Relaxed structures: NbVCo2

In NbVCo2, one Co atom in 16 was replaced by Fe, Ni or Zn. All runs used one cell of 32 atoms, in which the atoms and the lattice relaxed.

Fe substituting for Co in NbVCo2 (P4/mmm), 1 in 16, spin-polarized, relaxed in PBEsol (doubtful):
{"group": "I4mm", "cell": {"a": 7.849, "c": 13.023}, "sites": [["Co", "2a", 0, 0, 0.3572], ["Co", "2a", 0, 0, 0.6467], ["Co", "2a", 0, 0, 0.8535], ["Co", "4b", 0, 0.5, 0.1453], ["Co", "4b", 0, 0.5, 0.3539], ["Co", "8c", 0.2482, 0.2482, 0.6453], ["Co", "8c", 0.2499, 0.2499, 0.3539], ["Fe", "2a", 0, 0, 0.1485], ["Nb", "8d", 0, 0.2489, 0.0005], ["Nb", "8d", 0, 0.2505, 0.4999], ["V", "8d", 0, 0.2482, 0.2491], ["V", "8d", 0, 0.2509, 0.7504]]}

Ni substituting for Co in NbVCo2 (P4/mmm), 1 in 16, spin-polarized, relaxed in PBEsol:
{"group": "I4mm", "cell": {"a": 7.867, "c": 12.998}, "sites": [["Co", "2a", 0, 0, 0.3524], ["Co", "2a", 0, 0, 0.6457], ["Co", "2a", 0, 0, 0.8546], ["Co", "4b", 0, 0.5, 0.1449], ["Co", "4b", 0, 0.5, 0.3536], ["Co", "8c", 0.2494, 0.2494, 0.1475], ["Co", "8c", 0.2494, 0.2494, 0.8548], ["Nb", "8d", 0, 0.2491, 0.5003], ["Nb", "8d", 0, 0.2517, 0.9995], ["Ni", "2a", 0, 0, 0.1389], ["V", "8d", 0, 0.2499, 0.7499], ["V", "8d", 0, 0.2502, 0.2508]]}

Ni substituting for Co in NbVCo2 (P4/mmm), 1 in 16, spin-polarized, relaxed in r2SCAN (doubtful):
{"group": "I4mm", "cell": {"a": 8.369, "c": 12.168}, "sites": [["Co", "2a", 0, 0, 0.3682], ["Co", "2a", 0, 0, 0.6321], ["Co", "2a", 0, 0, 0.8588], ["Co", "4b", 0, 0.5, 0.133], ["Co", "4b", 0, 0.5, 0.3659], ["Co", "8c", 0.2487, 0.2487, 0.1343], ["Co", "8c", 0.249, 0.249, 0.3642], ["Nb", "8d", 0, 0.2431, 0.9989], ["Nb", "8d", 0, 0.2522, 0.5], ["Ni", "2a", 0, 0, 0.1542], ["V", "8d", 0, 0.2504, 0.7489], ["V", "8d", 0, 0.2536, 0.2509]]}

Zn substituting for Co in NbVCo2 (P4/mmm), 1 in 16, spin-polarized, relaxed in PBEsol:
{"group": "I4mm", "cell": {"a": 7.895, "c": 13.011}, "sites": [["Co", "2a", 0, 0, 0.3511], ["Co", "2a", 0, 0, 0.6453], ["Co", "2a", 0, 0, 0.8557], ["Co", "4b", 0, 0.5, 0.1434], ["Co", "4b", 0, 0.5, 0.3515], ["Co", "8c", 0.2481, 0.2481, 0.149], ["Co", "8c", 0.2489, 0.2489, 0.8558], ["Nb", "8d", 0, 0.2473, 0.5007], ["Nb", "8d", 0, 0.2566, 0.9977], ["V", "8d", 0, 0.2481, 0.7497], ["V", "8d", 0, 0.2525, 0.2535], ["Zn", "2a", 0, 0, 0.1321]]}

Zn substituting for Co in NbVCo2 (P4/mmm), 1 in 16, spin-polarized, relaxed in r2SCAN (doubtful):
{"group": "I4mm", "cell": {"a": 8.242, "c": 12.585}, "sites": [["Co", "2a", 0, 0, 0.3515], ["Co", "2a", 0, 0, 0.641], ["Co", "2a", 0, 0, 0.8678], ["Co", "4b", 0, 0.5, 0.1395], ["Co", "4b", 0, 0.5, 0.3564], ["Co", "8c", 0.2468, 0.2468, 0.1397], ["Co", "8c", 0.2475, 0.2475, 0.364], ["Nb", "8d", 0, 0.2462, 0.5007], ["Nb", "8d", 0, 0.2579, 0.9977], ["V", "8d", 0, 0.2463, 0.7499], ["V", "8d", 0, 0.2556, 0.2513], ["Zn", "2a", 0, 0, 0.135]]}
